Relaxed structures: AlN

In a sheet of AlN, one Al atom in 16 was replaced by Si or Ge. All runs used one cell of 32 atoms, in which the atoms and the in-plane lattice relaxed.

A sheet of AlN, relaxed in LDA (VASP):
32
Lattice="-6.1961 -10.732 0 12.3923 0 0 0 0 13" pbc="T T F"
N -3.098 -8.943 6.5
N 0 -8.943 6.5
N 3.098 -8.943 6.5
N 6.196 -8.943 6.5
Al -4.647 -8.049 6.5
Al -1.549 -8.049 6.5
Al 1.549 -8.049 6.5
Al 4.647 -8.049 6.5
N -1.549 -6.26 6.5
N 1.549 -6.26 6.5
N 4.647 -6.26 6.5
N 7.745 -6.26 6.5
Al -3.098 -5.366 6.5
Al 0 -5.366 6.5
Al 3.098 -5.366 6.5
Al 6.196 -5.366 6.5
N 0 -3.577 6.5
N 3.098 -3.577 6.5
N 6.196 -3.577 6.5
N 9.294 -3.577 6.5
Al -1.549 -2.683 6.5
Al 1.549 -2.683 6.5
Al 4.647 -2.683 6.5
Al 7.745 -2.683 6.5
N 1.549 -0.894 6.5
N 4.647 -0.894 6.5
N 7.745 -0.894 6.5
N 10.843 -0.894 6.5
Al 0 0 6.5
Al 3.098 0 6.5
Al 6.196 0 6.5
Al 9.294 0 6.5

Si substituting for Al in a sheet of AlN, 1 in 16, spin-polarized, relaxed in LDA (VASP):
32
Lattice="-6.1794 -10.703 0 12.3587 0 0 0 0 13" pbc="T T F"
Al -3.097 -10.694 6.5
Al 3.097 -10.694 6.5
N 6.179 -9.02 6.5
N -3.094 -8.922 6.5
N 0 -8.924 6.5
N 3.094 -8.922 6.5
Al -4.63 -8.039 6.5
Al -1.543 -8.026 6.5
Al 1.543 -8.026 6.5
Al 4.63 -8.039 6.5
N 4.643 -6.258 6.5
N 7.715 -6.258 6.5
N -1.549 -6.241 6.5
N 1.549 -6.241 6.5
Al 0 -5.354 6.5
Al 6.179 -5.35 6.5
Al 3.093 -5.349 6.5
Al 9.265 -5.349 6.5
N 0 -3.563 6.5
N 3.081 -3.553 6.5
N 6.179 -3.568 6.5
N 9.278 -3.553 6.5
Al -1.533 -2.674 6.5
Al 1.533 -2.674 6.5
Al 4.636 -2.676 6.5
Al 7.723 -2.676 6.5
N 4.617 -0.892 6.5
N 7.742 -0.892 6.5
N 1.458 -0.842 6.5
N 10.901 -0.842 6.5
Si 0 0 6.5
Al 6.179 -0.004 6.5

Ge substituting for Al in a sheet of AlN, 1 in 16, spin-polarized, relaxed in LDA (VASP):
32
Lattice="-6.2048 -10.747 0 12.4096 0 0 0 0 13" pbc="T T F"
Al -3.077 -10.734 6.5
Al 3.077 -10.734 6.5
N -3.101 -8.955 6.5
N 0 -8.959 6.5
N 3.101 -8.955 6.5
N 6.205 -8.96 6.5
Al -1.546 -8.057 6.5
Al 1.546 -8.057 6.5
Al -4.63 -8.044 6.5
Al 4.63 -8.044 6.5
N -1.554 -6.268 6.5
N 1.554 -6.268 6.5
N 4.658 -6.266 6.5
N 7.752 -6.266 6.5
Al -3.103 -5.373 6.5
Al 0 -5.38 6.5
Al 3.103 -5.373 6.5
Al 6.205 -5.368 6.5
N 0 -3.583 6.5
N 3.107 -3.58 6.5
N 6.205 -3.582 6.5
N 9.303 -3.58 6.5
Al -1.553 -2.716 6.5
Al 1.553 -2.716 6.5
Al 4.658 -2.69 6.5
Al 7.751 -2.69 6.5
N 1.548 -0.894 6.5
N 4.654 -0.901 6.5
N 7.756 -0.901 6.5
N 10.862 -0.894 6.5
Ge 0 0 6.5
Al 6.205 -0.001 6.5
